Relaxed structures: SnSSe

A second layer was laid on a sheet of SnSSe, in different stackings. The atoms and the in-plane lattice relaxed, and the threefold axis kept the layers from sliding.

A sheet of SnSSe, two layers, parallel, Se over Se, relaxed in PBE+D3(BJ) (GPAW):
6
Lattice="3.7444 0 0 -1.8722 3.2428 0 0 0 22.1627" pbc="T T F"
Se 1.872 1.081 6.585
Sn 0 2.162 8.201
S 0 0 9.661
Se 1.872 1.081 12.503
Sn 0 2.162 14.117
S 0 0 15.577

A sheet of SnSSe, two layers, turned 180°, Se over S, relaxed in PBE+D3(BJ) (GPAW):
6
Lattice="3.7354 0 0 -1.8677 3.2349 0 0 0 22.8627" pbc="T T F"
Se 1.868 1.078 6.508
Sn 0 2.157 8.128
S 0 0 9.59
Se 0 0 13.272
Sn 0 2.157 14.892
S 1.868 1.078 16.355

A sheet of SnSSe, two layers, turned 180°, Se over Se, relaxed in PBE+D3(BJ) (GPAW):
6
Lattice="3.7442 0 0 -1.8721 3.2426 0 0 0 22.1627" pbc="T T F"
Se 1.872 1.081 6.591
Sn 0 2.162 8.208
S 0 0 9.67
Se 1.872 1.081 12.495
Sn 0 0 14.111
S 0 2.162 15.57

A sheet of SnSSe, two layers, turned 180°, Se over Sn, relaxed in PBE+D3(BJ) (GPAW):
6
Lattice="3.7419 0 0 -1.871 3.2406 0 0 0 22.1627" pbc="T T F"
Se 1.871 1.08 6.549
Sn 0 2.16 8.165
S 0 0 9.627
Se 0 2.16 12.537
Sn 1.871 1.08 14.153
S 0 0 15.614
